Trigonal Ge3Sb2Se6 from first principles

This crystal was modelled from Ge3Sb2Te6 (R3m) by replacing Te by Se.

Structure relaxed by rVV10 in our DFT code.

Computing times, on virtual CPUs of a shared Intel Xeon (Granite Rapids) server
Method | k-points | One run
rVV10 (our DFT code) | 9×9×2 | 2.9 min on 2 CPUs
One run is the wall time to compute the 11-atom cell from scratch, at fixed geometry with those k-points, plus any analysis of its bands, orbitals and charges, which differs between methods.

The density of states is a broadened average over interpolated bands, and can be 20% or more from the value at the Fermi level itself. The geometry comes from the rVV10 functional, which tends to make lattice constants too large, by up to about 3%. The k-mesh alone can make changes of about 3% in the density of states, so its trend here is hardly resolved.

Method | Formation energy (eV/atom) | Volume per atom (Å³) | Density of states within 0.4 eV of E_F (states/eV per atom)
rVV10 | −0.237 | 26.44 | 0.19

It has no band gap in rVV10, and the states at the Fermi level are mainly Se p and Sb p. Local-orbital LDA in the program CP2K disagrees on the volume per atom, giving 23.28 Å³.

The crystal is trigonal (R3m). Its primitive cell in POSCAR format:
Ge3Sb2Se6
1.0
2.017 3.4935 -0.0001
4.034 0 -0.0001
-2.0173 -1.1647 -20.6386
Ge Sb Se
3 2 6
Direct
0.5432 0.5432 0.6295
0.2687 0.2687 0.8061
0.354 0.354 0.0619
0.0839 0.0839 0.2518
0.8136 0.8136 0.4408
0.4492 0.4492 0.3475
0.7246 0.7246 0.1737
0.8978 0.8978 0.6935
0.9997 0.9997 0.9991
0.1734 0.1734 0.5201
0.623 0.623 0.8691